MnSnAs (Fddd)

The starting structure is that of TiSnSb (Fddd), with Ti replaced by Mn, and Sb replaced by As.

Method
VASP relaxed the atoms and the lattice in PBE, with PBE PAW potentials (Mn_pv, As, Sn_d), a 520 eV cutoff, Gaussian smearing of 0.1 eV and 6×6×6 k-points along the computed cell's own vectors. The spins are collinear and spin–orbit coupling is left out, so no moment has an orbital part. An atom's moment is the part within a sphere round it, so the atoms' moments needn't add up to the cell's. In a test, such moments on V to Ni lay typically 0.2 to 0.4 μB from measured ordered moments. In a test, a search of spin orders like the one below ended with antiparallel spins for three in four known antiferromagnets, and with parallel ones for seven in eight ferromagnets.

Computing times, on virtual CPUs of a shared Intel Xeon server
Method | k-points | Work | Runs | Total CPU time
PBE (VASP) | 6×6×6 | 1 cell of 12 atoms, relaxed | 6 | 5.1 h
A total includes any relaxation, mostly from another method's geometry, and further runs for band edges, spin states, other properties or references, whose cells and meshes can differ.

The PBE formation energy is against the pure elements, each relaxed by the same method, and has no fitted corrections. In a test on known compounds, such values lay typically 0.05 eV per atom from measured enthalpies, and over 0.18 in one case of ten.

Results
Net spin moment of the 12-atom cell: PBE gives 9.85 μB
Formation energy: PBE gives 0.040 eV/atom
Volume: PBE gives 18.12 Å³ per atom

In PBE the state given has parallel spins, and no gap or one of under 0.1 eV. Its spins started with sizes of 4 μB on Mn. The crystal was first relaxed from a start with parallel spins, and two other patterns of signs were then tried at that geometry. The first state is the one given. The nearest other had antiparallel spins that cancel, and lay 27 meV per atom of Mn above it. An order that wasn't tried may lie lower. The relaxation kept the symmetry of the atoms and their starting spins. Any distortions of under 0.02 Å were then averaged out.

As the formation energy is positive, the crystal is unstable against its elements in this method.

Structure
The crystal is orthorhombic (Fddd). Its 12-atom cell in extended XYZ format, in Å:
12
Lattice="5.0259 0 0 -2.5129 -4.7045 0 -2.5129 0 -9.1953" pbc="T T T"
Mn 1.256 -2.352 -6.907
Mn 1.256 -2.352 -2.288
Mn 2.513 0 -6.885
Mn 0 0 -2.31
As -1.256 -2.352 -6.036
As -1.256 -2.352 -3.159
As 0 0 -7.757
As 2.513 0 -1.438
Sn 1.256 -0.805 -4.598
Sn 1.256 -3.9 -4.598
Sn 0 -1.547 0
Sn 2.513 -3.157 0

Spin moments in μB, in the same order of atoms:
PBE: 2.65 2.65 2.65 2.65 −0.08 −0.08 −0.08 −0.08 −0.09 −0.09 −0.09 −0.09